Relaxed structures: Ag6SiSO8

In Ag6SiSO8, one Ag atom in 12 (4-fold site) was replaced by Zn, Cd or Pb. All runs used one cell of 32 atoms, in which the atoms and the lattice relaxed.

Ag6SiSO8 (I41/amd), relaxed in r2SCAN+SOC:
{"group": "I4_1/amd", "origin": 2, "cell": {"a": 6.929, "c": 18.062}, "sites": [["Ag", "8e", 0, 0.25, 0.1092], ["Ag", "16f", 0.2067, 0, 0], ["O", "16h", 0, 0.0542, 0.8237], ["O", "16h", 0, 0.0748, 0.4223], ["S", "4b", 0, 0.25, 0.375], ["Si", "4a", 0, 0.25, 0.875]]}

Zn substituting for Ag (4-fold site) in Ag6SiSO8 (I41/amd), 1 in 12, relaxed in r2SCAN:
32
Lattice="0 -6.7278 0 -6.8459 0 0 3.423 -3.3639 -9.4398" pbc="T T T"
Si 0 -6.728 -9.322
Ag 0 -3.364 -9.082
O -3.423 -8.89 -8.759
O -3.423 -4.566 -8.759
O -1.36 -6.728 -8.404
O 1.36 -6.728 -8.404
Ag -1.436 -8.498 -7.128
Ag 1.436 -8.498 -7.128
Ag -1.436 -4.958 -7.128
Ag 1.436 -4.958 -7.128
O -3.423 -7.938 -5.669
O -3.423 -5.518 -5.669
O -1.366 -3.364 -5.613
O 1.366 -3.364 -5.613
S -3.423 -6.728 -4.836
Si 0 -3.364 -4.726
Ag -3.423 -3.364 -4.326
Zn 0 -6.728 -4.176
O -4.637 -6.728 -3.949
O -2.209 -6.728 -3.949
O 0 -4.778 -3.807
O 0 -1.949 -3.807
Ag -5.04 -4.737 -2.336
Ag -1.806 -4.737 -2.336
Ag -5.04 -1.991 -2.336
Ag -1.806 -1.991 -2.336
O -5.645 -6.728 -1.062
O -1.201 -6.728 -1.062
O -3.423 -4.715 -0.818
O -3.423 -2.013 -0.818
Ag 0 -3.364 -0.369
S 0 -6.728 -0.183

Zn substituting for Ag (4-fold site) in Ag6SiSO8 (I41/amd), 1 in 12, relaxed in PBEsol:
32
Lattice="0 -6.6848 0 -6.8117 0 0 3.4058 -3.3424 -9.2976" pbc="T T T"
Si 0 -6.685 -9.236
Ag 0 -3.342 -8.911
O -3.406 -8.815 -8.53
O -3.406 -4.554 -8.53
O -1.371 -6.685 -8.312
O 1.371 -6.685 -8.312
Ag -1.407 -8.402 -7.004
Ag 1.407 -8.402 -7.004
Ag -1.407 -4.968 -7.004
Ag 1.407 -4.968 -7.004
O -3.406 -7.903 -5.585
O -3.406 -5.467 -5.585
O -1.384 -3.342 -5.563
O 1.384 -3.342 -5.563
S -3.406 -6.685 -4.745
Si 0 -3.342 -4.679
Zn 0 -6.685 -4.339
Ag -3.406 -3.342 -4.218
O -4.628 -6.685 -3.858
O -2.184 -6.685 -3.858
O 0 -4.768 -3.768
O 0 -1.917 -3.768
Ag -5.072 -4.712 -2.296
Ag -1.74 -4.712 -2.296
Ag -5.072 -1.973 -2.296
Ag -1.74 -1.973 -2.296
O -5.6 -6.685 -0.978
O -1.212 -6.685 -0.978
O -3.406 -4.708 -0.871
O -3.406 -1.976 -0.871
Ag 0 -3.342 -0.399
S 0 -6.685 -0.1

Zn substituting for Ag (4-fold site) in Ag6SiSO8 (I41/amd), 1 in 12, relaxed in r2SCAN+SOC:
32
Lattice="0 -6.7261 0 -6.8433 0 0 3.4216 -3.3631 -9.4397" pbc="T T T"
Si 0 -6.726 -9.32
Ag 0 -3.363 -9.079
O -3.422 -8.887 -8.761
O -3.422 -4.565 -8.761
O -1.36 -6.726 -8.402
O 1.36 -6.726 -8.402
Ag -1.435 -8.497 -7.128
Ag 1.435 -8.497 -7.128
Ag -1.435 -4.956 -7.128
Ag 1.435 -4.956 -7.128
O -3.422 -7.936 -5.67
O -3.422 -5.516 -5.67
O -1.366 -3.363 -5.613
O 1.366 -3.363 -5.613
S -3.422 -6.726 -4.837
Si 0 -3.363 -4.725
Ag -3.422 -3.363 -4.323
Zn 0 -6.726 -4.177
O -4.635 -6.726 -3.949
O -2.208 -6.726 -3.949
O 0 -4.777 -3.806
O 0 -1.949 -3.806
Ag -5.037 -4.735 -2.336
Ag -1.807 -4.735 -2.336
Ag -5.037 -1.991 -2.336
Ag -1.807 -1.991 -2.336
O -5.642 -6.726 -1.063
O -1.201 -6.726 -1.063
O -3.422 -4.715 -0.816
O -3.422 -2.011 -0.816
Ag 0 -3.363 -0.372
S 0 -6.726 -0.185

Cd substituting for Ag (4-fold site) in Ag6SiSO8 (I41/amd), 1 in 12, relaxed in r2SCAN:
32
Lattice="0 -6.889 0 -6.8991 0 0 3.4496 -3.4445 -9.1745" pbc="T T T"
S -3.45 -3.445 -9.17
Ag 0 -3.445 -8.871
O -3.45 -9.124 -8.309
O -1.365 -6.889 -8.264
O 1.365 -6.889 -8.264
O -3.45 -4.654 -8.309
Ag -1.429 -8.599 -6.885
Ag 1.429 -8.599 -6.885
Ag -1.429 -5.179 -6.885
Ag 1.429 -5.179 -6.885
O -3.45 -8.101 -5.459
O -3.45 -5.677 -5.459
O -1.365 -3.445 -5.524
O 1.365 -3.445 -5.524
Cd 0 -6.889 -4.762
S -3.45 -6.889 -4.613
Si 0 -3.445 -4.617
Ag -3.45 -3.445 -4.254
O -4.664 -6.889 -3.747
O -2.235 -6.889 -3.747
O 0 -4.826 -3.694
O 0 -2.063 -3.694
Ag -5.18 -4.859 -2.271
Ag -1.719 -4.859 -2.271
Ag -5.18 -2.03 -2.271
Ag -1.719 -2.03 -2.271
O -5.69 -6.889 -0.859
O -1.209 -6.889 -0.859
O -3.45 -4.806 -0.926
O -3.45 -2.083 -0.926
Ag 0 -3.445 -0.309
Si -3.45 -3.445 -0.005

Cd substituting for Ag (4-fold site) in Ag6SiSO8 (I41/amd), 1 in 12, relaxed in PBEsol:
32
Lattice="0 -6.8428 0 -6.8216 0 0 3.4108 -3.4214 -9.1124" pbc="T T T"
S 3.411 -3.421 -9.111
Ag 0 -3.421 -8.755
O -3.411 -9.047 -8.245
O -1.378 -6.843 -8.194
O 1.378 -6.843 -8.194
O -3.411 -4.639 -8.245
Ag -1.41 -8.547 -6.84
Ag 1.41 -8.547 -6.84
Ag -1.41 -5.138 -6.84
Ag 1.41 -5.138 -6.84
O -1.379 -3.421 -5.494
O 1.379 -3.421 -5.494
O -3.411 -8.063 -5.433
O -3.411 -5.623 -5.433
Cd 0 -6.843 -4.8
S -3.411 -6.843 -4.582
Si 0 -3.421 -4.584
Ag -3.411 -3.421 -4.168
O -4.632 -6.843 -3.71
O -2.19 -6.843 -3.71
O 0 -4.814 -3.662
O 0 -2.028 -3.662
Ag -5.121 -4.821 -2.258
Ag -1.701 -4.821 -2.258
Ag -5.121 -2.022 -2.258
Ag -1.701 -2.022 -2.258
O -5.604 -6.843 -0.866
O -1.217 -6.843 -0.866
O -3.411 -4.799 -0.917
O -3.411 -2.044 -0.917
Ag 0 -3.421 -0.36
Si -3.411 -3.421 0

Cd substituting for Ag (4-fold site) in Ag6SiSO8 (I41/amd), 1 in 12, relaxed in r2SCAN+SOC:
32
Lattice="0 -6.8848 0 -6.8975 0 0 3.4487 -3.4424 -9.1752" pbc="T T T"
S -3.449 -3.442 -9.171
Ag 0 -3.442 -8.868
O -3.449 -9.118 -8.311
O -1.365 -6.885 -8.265
O 1.365 -6.885 -8.265
O -3.449 -4.651 -8.311
Ag -1.428 -8.594 -6.886
Ag 1.428 -8.594 -6.886
Ag -1.428 -5.176 -6.886
Ag 1.428 -5.176 -6.886
O -3.449 -8.097 -5.458
O -3.449 -5.673 -5.458
O -1.365 -3.442 -5.525
O 1.365 -3.442 -5.525
Cd 0 -6.885 -4.766
S -3.449 -6.885 -4.613
Si 0 -3.442 -4.618
Ag -3.449 -3.442 -4.251
O -4.664 -6.885 -3.746
O -2.234 -6.885 -3.746
O 0 -4.824 -3.695
O 0 -2.061 -3.695
Ag -5.179 -4.856 -2.272
Ag -1.718 -4.856 -2.272
Ag -5.179 -2.029 -2.272
Ag -1.718 -2.029 -2.272
O -5.688 -6.885 -0.86
O -1.209 -6.885 -0.86
O -3.449 -4.804 -0.926
O -3.449 -2.081 -0.926
Ag 0 -3.442 -0.312
Si -3.449 -3.442 -0.005

Pb substituting for Ag (4-fold site) in Ag6SiSO8 (I41/amd), 1 in 12, relaxed in r2SCAN:
32
Lattice="0 -7.0044 0 -6.8918 0 0 3.4459 -3.5022 -9.2064" pbc="T T T"
Si 0 -7.004 -9.059
Ag 0 -3.502 -8.94
O -3.446 -9.297 -8.497
O -3.446 -4.712 -8.497
O -1.358 -7.004 -8.128
O 1.358 -7.004 -8.128
Ag -1.459 -8.916 -7.007
Ag 1.459 -8.916 -7.007
Ag -1.459 -5.092 -7.007
Ag 1.459 -5.092 -7.007
O -3.446 -8.219 -5.504
O -3.446 -5.79 -5.504
O -1.368 -3.502 -5.467
O 1.368 -3.502 -5.467
Pb 0 -7.004 -4.853
S -3.446 -7.004 -4.669
Si 0 -3.502 -4.561
Ag -3.446 -3.502 -4.216
O -4.65 -7.004 -3.778
O -2.242 -7.004 -3.778
O 0 -4.878 -3.634
O 0 -2.127 -3.634
Ag -5.111 -4.904 -2.238
Ag -1.781 -4.904 -2.238
Ag -5.111 -2.1 -2.238
Ag -1.781 -2.1 -2.238
O -5.684 -7.004 -1.017
O -1.208 -7.004 -1.017
O -3.446 -4.867 -0.779
O -3.446 -2.137 -0.779
Ag 0 -3.502 -0.258
S 0 -7.004 -0.158

Pb substituting for Ag (4-fold site) in Ag6SiSO8 (I41/amd), 1 in 12, relaxed in PBEsol:
32
Lattice="0 -6.9676 0 -6.8142 0 0 3.4071 -3.4838 -9.1363" pbc="T T T"
Si 0 -6.968 -9.009
Ag 0 -3.484 -8.832
O -3.407 -9.233 -8.394
O -3.407 -4.702 -8.394
O -1.369 -6.968 -8.073
O 1.369 -6.968 -8.073
Ag -1.431 -8.861 -6.95
Ag 1.431 -8.861 -6.95
Ag -1.431 -5.074 -6.95
Ag 1.431 -5.074 -6.95
O -3.407 -8.189 -5.471
O -3.407 -5.746 -5.471
O -1.382 -3.484 -5.437
O 1.382 -3.484 -5.437
Pb 0 -6.968 -4.894
S -3.407 -6.968 -4.63
Si 0 -3.484 -4.531
Ag -3.407 -3.484 -4.14
O -4.617 -6.968 -3.735
O -2.197 -6.968 -3.735
O 0 -4.869 -3.603
O 0 -2.099 -3.603
Ag -5.071 -4.874 -2.221
Ag -1.743 -4.874 -2.221
Ag -5.071 -2.093 -2.221
Ag -1.743 -2.093 -2.221
O -5.599 -6.968 -0.994
O -1.216 -6.968 -0.994
O -3.407 -4.862 -0.802
O -3.407 -2.106 -0.802
Ag 0 -3.484 -0.31
S 0 -6.968 -0.13

Pb substituting for Ag (4-fold site) in Ag6SiSO8 (I41/amd), 1 in 12, relaxed in r2SCAN+SOC:
32
Lattice="0 -6.9933 0 -6.8888 0 0 3.4444 -3.4966 -9.2128" pbc="T T T"
Si 0 -6.993 -9.072
Ag 0 -3.497 -8.941
O -3.444 -9.28 -8.495
O -3.444 -4.706 -8.495
O -1.358 -6.993 -8.142
O 1.358 -6.993 -8.142
Ag -1.458 -8.898 -7.01
Ag 1.458 -8.898 -7.01
Ag -1.458 -5.089 -7.01
Ag 1.458 -5.089 -7.01
O -3.444 -8.207 -5.505
O -3.444 -5.779 -5.505
O -1.368 -3.497 -5.472
O 1.368 -3.497 -5.472
Pb 0 -6.993 -4.869
S -3.444 -6.993 -4.67
Si 0 -3.497 -4.567
Ag -3.444 -3.497 -4.216
O -4.648 -6.993 -3.778
O -2.241 -6.993 -3.778
O 0 -4.872 -3.638
O 0 -2.121 -3.638
Ag -5.112 -4.898 -2.241
Ag -1.777 -4.898 -2.241
Ag -5.112 -2.096 -2.241
Ag -1.777 -2.096 -2.241
O -5.681 -6.993 -1.009
O -1.208 -6.993 -1.009
O -3.444 -4.861 -0.786
O -3.444 -2.133 -0.786
Ag 0 -3.497 -0.266
S 0 -6.993 -0.15
